Relaxed structures: Mg2CdO3

One point defect at a time was put into Mg2CdO3: O vacancy (next to 1 Cd and 5 Mg); O vacancy (next to 4 Cd and 2 Mg); Cd vacancy. The perfect cell has 30 atoms. Its lattice was held, and the atoms relaxed.

A neutral O vacancy (next to 1 Cd and 5 Mg) in Mg2CdO3 (I4/mmm), 30-atom cell, relaxed in PBEsol (Quantum ESPRESSO):
{"group": "I4", "cell": {"a": 7.033, "c": 13.213}, "sites": [["Cd", "2a", 0, 0, 0.0461], ["Cd", "8c", 0.1022, 0.6979, 0.6036], ["Mg", "2a", 0, 0, 0.4319], ["Mg", "2a", 0, 0, 0.7664], ["Mg", "8c", 0.1016, 0.71, 0.2681], ["Mg", "8c", 0.11, 0.6809, 0.9312], ["O", "2a", 0, 0, 0.2768], ["O", "2a", 0, 0, 0.6002], ["O", "8c", 0.098, 0.7069, 0.7789], ["O", "8c", 0.0984, 0.7019, 0.4266], ["O", "8c", 0.1002, 0.7014, 0.105]]}

A neutral O vacancy (next to 4 Cd and 2 Mg) in Mg2CdO3 (I4/mmm), 30-atom cell, relaxed in PBEsol (Quantum ESPRESSO):
{"group": "I4/m", "cell": {"a": 7.033, "c": 13.213}, "sites": [["Cd", "2b", 0, 0, 0.5], ["Cd", "8h", 0.094, 0.7294, 0], ["Mg", "4e", 0, 0, 0.1802], ["Mg", "16i", 0.0968, 0.6969, 0.333], ["O", "4e", 0, 0, 0.3288], ["O", "8h", 0.0858, 0.6939, 0.5], ["O", "16i", 0.0991, 0.7019, 0.1754]]}

A neutral Cd vacancy in Mg2CdO3 (I4/mmm), 30-atom cell, spin-polarized, relaxed in PBEsol (Quantum ESPRESSO):
{"group": "I4/m", "cell": {"a": 7.033, "c": 13.213}, "sites": [["Cd", "8h", 0.1111, 0.6966, 0], ["Mg", "4e", 0, 0, 0.1689], ["Mg", "16i", 0.0943, 0.7104, 0.3315], ["O", "2a", 0, 0, 0], ["O", "4e", 0, 0, 0.3214], ["O", "8h", 0.1043, 0.6889, 0.5], ["O", "16i", 0.1045, 0.6991, 0.1731]]}
